Relaxed structures: Mn3Ge

Hydrostatic pressure was applied to Mn3Ge. The atoms and the lattice relaxed at each pressure.

Mn3Ge (P63/mmc), spin-polarized, relaxed in SOGGA (VASP):
{"group": "P6_3/mmc", "cell": {"a": 5.072, "c": 4.1}, "sites": [["Ge", "2d", "1/3", "2/3", 0.75], ["Mn", "6h", 0.1613, 0.3227, 0.25]]}

Mn3Ge (P63/mmc), spin-polarized, relaxed in r2SCAN (GPAW) (doubtful):
{"group": "P6_3/mmc", "cell": {"a": 5.401, "c": 4.377}, "sites": [["Ge", "2d", "1/3", "2/3", 0.75], ["Mn", "6h", 0.169, 0.338, 0.25]]}

Mn3Ge (P63/mmc), at 4 GPa, spin-polarized, relaxed in PBEsol (VASP):
{"group": "P6_3/mmc", "cell": {"a": 5.054, "c": 4.083}, "sites": [["Ge", "2d", "1/3", "2/3", 0.75], ["Mn", "6h", 0.1612, 0.3224, 0.25]]}

Mn3Ge (P63/mmc), at 4 GPa, spin-polarized, relaxed in SOGGA (VASP):
{"group": "P6_3/mmc", "cell": {"a": 5.042, "c": 4.074}, "sites": [["Ge", "2d", "1/3", "2/3", 0.75], ["Mn", "6h", 0.1615, 0.3229, 0.25]]}

Mn3Ge (P63/mmc), at 4 GPa, spin-polarized, relaxed in r2SCAN (GPAW) (doubtful):
{"group": "P6_3/mmc", "cell": {"a": 5.131, "c": 4.164}, "sites": [["Ge", "2d", "1/3", "2/3", 0.75], ["Mn", "6h", 0.1608, 0.3215, 0.25]]}

Mn3Ge (P63/mmc), at 8 GPa, spin-polarized, relaxed in PBEsol (VASP):
{"group": "P6_3/mmc", "cell": {"a": 5.026, "c": 4.06}, "sites": [["Ge", "2d", "1/3", "2/3", 0.75], ["Mn", "6h", 0.1614, 0.3227, 0.25]]}

Mn3Ge (P63/mmc), at 8 GPa, spin-polarized, relaxed in SOGGA (VASP):
{"group": "P6_3/mmc", "cell": {"a": 5.014, "c": 4.052}, "sites": [["Ge", "2d", "1/3", "2/3", 0.75], ["Mn", "6h", 0.1616, 0.3233, 0.25]]}

Mn3Ge (P63/mmc), at 8 GPa, spin-polarized, relaxed in r2SCAN (GPAW) (doubtful):
{"group": "P6_3/mmc", "cell": {"a": 5.096, "c": 4.136}, "sites": [["Ge", "2d", "1/3", "2/3", 0.75], ["Mn", "6h", 0.161, 0.3219, 0.25]]}

Mn3Ge (P63/mmc), at 12 GPa, spin-polarized, relaxed in PBEsol (VASP):
{"group": "P6_3/mmc", "cell": {"a": 4.999, "c": 4.04}, "sites": [["Ge", "2d", "1/3", "2/3", 0.75], ["Mn", "6h", 0.1616, 0.3232, 0.25]]}

Mn3Ge (P63/mmc), at 12 GPa, spin-polarized, relaxed in SOGGA (VASP):
{"group": "P6_3/mmc", "cell": {"a": 4.988, "c": 4.033}, "sites": [["Ge", "2d", "1/3", "2/3", 0.75], ["Mn", "6h", 0.1619, 0.3237, 0.25]]}

Mn3Ge (P63/mmc), at 12 GPa, spin-polarized, relaxed in r2SCAN (GPAW) (doubtful):
{"group": "P6_3/mmc", "cell": {"a": 5.065, "c": 4.11}, "sites": [["Ge", "2d", "1/3", "2/3", 0.75], ["Mn", "6h", 0.1612, 0.3223, 0.25]]}

Mn3Ge (P63/mmc), at 16 GPa, spin-polarized, relaxed in PBEsol (VASP):
{"group": "P6_3/mmc", "cell": {"a": 4.973, "c": 4.022}, "sites": [["Ge", "2d", "1/3", "2/3", 0.75], ["Mn", "6h", 0.1619, 0.3238, 0.25]]}

Mn3Ge (P63/mmc), at 16 GPa, spin-polarized, relaxed in SOGGA (VASP):
{"group": "P6_3/mmc", "cell": {"a": 4.962, "c": 4.016}, "sites": [["Ge", "2d", "1/3", "2/3", 0.75], ["Mn", "6h", 0.1622, 0.3243, 0.25]]}

Mn3Ge (P63/mmc), at 16 GPa, spin-polarized, relaxed in r2SCAN (GPAW) (doubtful):
{"group": "P6_3/mmc", "cell": {"a": 5.038, "c": 4.088}, "sites": [["Ge", "2d", "1/3", "2/3", 0.75], ["Mn", "6h", 0.1613, 0.3227, 0.25]]}
